Relaxed structures: RuCu4Au4

In RuCu4Au4, a fraction x of the Au atoms was replaced by Co. Every composition used one cell of 9 atoms with 4 of these sites, and the atoms and the lattice relaxed.

RuCoCu4Au3 (Imm2), spin-polarized, relaxed in PBEsol:
{"group": "Imm2", "cell": {"a": 3.735, "b": 8.157, "c": 8.043}, "sites": [["Au", "2a", 0, 0, 0.32], ["Au", "4d", 0, 0.3292, 0.0122], ["Co", "2a", 0, 0, 0.6869], ["Cu", "4d", 0, 0.3359, 0.661], ["Cu", "4d", 0, 0.3362, 0.3343], ["Ru", "2a", 0, 0, 0.9781]]}

RuCo2Cu4Au2 (Immm), spin-polarized, relaxed in PBEsol:
{"group": "Immm", "cell": {"a": 3.652, "b": 7.792, "c": 8.101}, "sites": [["Au", "4i", 0, 0, 0.3341], ["Co", "4g", 0, 0.3172, 0], ["Cu", "8l", 0, 0.3328, 0.3359], ["Ru", "2a", 0, 0, 0]]}

RuCo3Cu4Au (Imm2), spin-polarized, relaxed in PBEsol:
{"group": "Imm2", "cell": {"a": 3.657, "b": 7.612, "c": 7.782}, "sites": [["Au", "2a", 0, 0, 0.664], ["Co", "2a", 0, 0, 0.3332], ["Co", "4d", 0, 0.3361, 0.9868], ["Cu", "4d", 0, 0.3271, 0.3381], ["Cu", "4d", 0, 0.336, 0.6701], ["Ru", "2a", 0, 0, 0.0127]]}
